Relaxed structures: K2NaCrF6

In K2NaCrF6, every K atom was replaced by Li or Cs. Each began in the structure of K2NaCrF6, and the atoms and the lattice relaxed within its symmetry.

Li2NaCrF6 (Fm-3m), spin-polarized, unstable to distortion according to a learned potential, relaxed in PBE (VASP):
{"group": "Fm-3m", "cell": {"a": 8.128}, "sites": [["Cr", "4a", 0, 0, 0], ["F", "24e", 0, 0, 0.2348], ["Li", "8c", 0.25, 0.25, 0.25], ["Na", "4b", 0, 0, 0.5]]}

Cs2NaCrF6 (Fm-3m), spin-polarized, relaxed in PBE (VASP):
{"group": "Fm-3m", "cell": {"a": 8.832}, "sites": [["Cr", "4a", 0, 0, 0], ["Cs", "8c", 0.25, 0.25, 0.25], ["F", "24e", 0, 0, 0.2215], ["Na", "4b", 0, 0, 0.5]]}
